Relaxed structures: Al2BAs3

In Al2BAs3, one B atom in 6 (site 2 of 2) was replaced by Si or Ge. All runs used one cell of 36 atoms, in which the atoms and the lattice relaxed.

Si substituting for B (site 2 of 2) in Al2BAs3 (P3m1), 1 in 6, spin-polarized, relaxed in r2SCAN (VASP):
{"group": "P31m", "cell": {"a": 6.653, "c": 19.09}, "sites": [["Al", "1a", 0, 0, 0.6708], ["Al", "2b", "1/3", "2/3", 0.6649], ["Al", "3c", 0, 0.3317, 0.491], ["Al", "3c", 0, 0.339, 0.1696], ["Al", "3c", 0, 0.3421, 0.8426], ["As", "1a", 0, 0, 0.1267], ["As", "1a", 0, 0, 0.442], ["As", "1a", 0, 0, 0.8008], ["As", "2b", "1/3", "2/3", 0.1191], ["As", "2b", "1/3", "2/3", 0.4436], ["As", "2b", "1/3", "2/3", 0.7924], ["As", "3c", 0, 0.3298, 0.6192], ["As", "3c", 0, 0.3355, 0.2989], ["As", "3c", 0, 0.3782, 0.9719], ["B", "1a", 0, 0, 0.3322], ["B", "2b", "1/3", "2/3", 0.0093], ["B", "2b", "1/3", "2/3", 0.3335], ["Si", "1a", 0, 0, 0.0022]]}

Si substituting for B (site 2 of 2) in Al2BAs3 (P3m1), 1 in 6, spin-polarized, relaxed in PBEsol (GPAW):
{"group": "P31m", "cell": {"a": 6.634, "c": 19.127}, "sites": [["Al", "1a", 0, 0, 0.6721], ["Al", "2b", "1/3", "2/3", 0.6647], ["Al", "3c", 0, 0.3313, 0.4907], ["Al", "3c", 0, 0.3393, 0.1701], ["Al", "3c", 0, 0.3431, 0.8436], ["As", "1a", 0, 0, 0.1264], ["As", "1a", 0, 0, 0.4406], ["As", "1a", 0, 0, 0.8019], ["As", "2b", "1/3", "2/3", 0.1186], ["As", "2b", "1/3", "2/3", 0.4426], ["As", "2b", "1/3", "2/3", 0.7921], ["As", "3c", 0, 0.3285, 0.6187], ["As", "3c", 0, 0.3355, 0.2994], ["As", "3c", 0, 0.3799, 0.9727], ["B", "1a", 0, 0, 0.3313], ["B", "2b", "1/3", "2/3", 0.0095], ["B", "2b", "1/3", "2/3", 0.3329], ["Si", "1a", 0, 0, 0.0017]]}

Ge substituting for B (site 2 of 2) in Al2BAs3 (P3m1), 1 in 6, spin-polarized, relaxed in r2SCAN (VASP):
{"group": "P31m", "cell": {"a": 6.66, "c": 19.117}, "sites": [["Al", "1a", 0, 0, 0.6718], ["Al", "2b", "1/3", "2/3", 0.6642], ["Al", "3c", 0, 0.3312, 0.4913], ["Al", "3c", 0, 0.3395, 0.1697], ["Al", "3c", 0, 0.3446, 0.8423], ["As", "1a", 0, 0, 0.1292], ["As", "1a", 0, 0, 0.442], ["As", "1a", 0, 0, 0.8021], ["As", "2b", "1/3", "2/3", 0.119], ["As", "2b", "1/3", "2/3", 0.4442], ["As", "2b", "1/3", "2/3", 0.7913], ["As", "3c", 0, 0.3287, 0.6192], ["As", "3c", 0, 0.3366, 0.2991], ["As", "3c", 0, 0.3907, 0.9708], ["B", "1a", 0, 0, 0.3325], ["B", "2b", "1/3", "2/3", 0.0092], ["B", "2b", "1/3", "2/3", 0.3343], ["Ge", "1a", 0, 0, 0.0004]]}

Ge substituting for B (site 2 of 2) in Al2BAs3 (P3m1), 1 in 6, spin-polarized, relaxed in PBEsol (GPAW):
{"group": "P31m", "cell": {"a": 6.64, "c": 19.153}, "sites": [["Al", "1a", 0, 0, 0.6737], ["Al", "2b", "1/3", "2/3", 0.664], ["Al", "3c", 0, 0.3306, 0.4912], ["Al", "3c", 0, 0.3393, 0.1699], ["Al", "3c", 0, 0.3462, 0.8434], ["As", "1a", 0, 0, 0.1281], ["As", "1a", 0, 0, 0.4405], ["As", "1a", 0, 0, 0.8037], ["As", "2b", "1/3", "2/3", 0.1185], ["As", "2b", "1/3", "2/3", 0.4433], ["As", "2b", "1/3", "2/3", 0.7909], ["As", "3c", 0, 0.327, 0.6189], ["As", "3c", 0, 0.3364, 0.2993], ["As", "3c", 0, 0.3937, 0.9717], ["B", "1a", 0, 0, 0.3316], ["B", "2b", "1/3", "2/3", 0.0095], ["B", "2b", "1/3", "2/3", 0.3338], ["Ge", "1a", 0, 0, 0.9988]]}
